Relaxed structures: WHfS4

Biaxial strain was applied to WHfS4 in the (0001) plane. Positive strain is tensile. The atoms and the rest of the lattice relaxed, so that the only stress is the imposed one.

WHfS4 (P-6m2), -1.6% biaxial strain in the (0001) plane, relaxed in rev-vdW-DF2 (VASP):
{"group": "P-6m2", "cell": {"a": 3.283, "c": 12.371}, "sites": [["Hf", "1c", "1/3", "2/3", 0], ["S", "2h", "1/3", "2/3", 0.3757], ["S", "2i", "2/3", "1/3", 0.1318], ["W", "1f", "2/3", "1/3", 0.5]]}

WHfS4 (P-6m2), -0.8% biaxial strain in the (0001) plane, relaxed in rev-vdW-DF2 (VASP):
{"group": "P-6m2", "cell": {"a": 3.309, "c": 12.334}, "sites": [["Hf", "1c", "1/3", "2/3", 0], ["S", "2h", "1/3", "2/3", 0.376], ["S", "2i", "2/3", "1/3", 0.1316], ["W", "1f", "2/3", "1/3", 0.5]]}

WHfS4 (P-6m2), +0.8% biaxial strain in the (0001) plane, relaxed in rev-vdW-DF2 (VASP):
{"group": "P-6m2", "cell": {"a": 3.363, "c": 12.265}, "sites": [["Hf", "1c", "1/3", "2/3", 0], ["S", "2h", "1/3", "2/3", 0.3766], ["S", "2i", "2/3", "1/3", 0.131], ["W", "1f", "2/3", "1/3", 0.5]]}

WHfS4 (P-6m2), +1.6% biaxial strain in the (0001) plane, relaxed in rev-vdW-DF2 (VASP):
{"group": "P-6m2", "cell": {"a": 3.39, "c": 12.23}, "sites": [["Hf", "1c", "1/3", "2/3", 0], ["S", "2h", "1/3", "2/3", 0.3769], ["S", "2i", "2/3", "1/3", 0.1308], ["W", "1f", "2/3", "1/3", 0.5]]}

WHfS4 (P-6m2), +1.6% biaxial strain in the (0001) plane, other dimensions held, relaxed in rev-vdW-DF2 (VASP):
{"group": "P-6m2", "cell": {"a": 3.39, "c": 12.31}, "sites": [["Hf", "1c", "1/3", "2/3", 0], ["S", "2h", "1/3", "2/3", 0.3777], ["S", "2i", "2/3", "1/3", 0.13], ["W", "1f", "2/3", "1/3", 0.5]]}
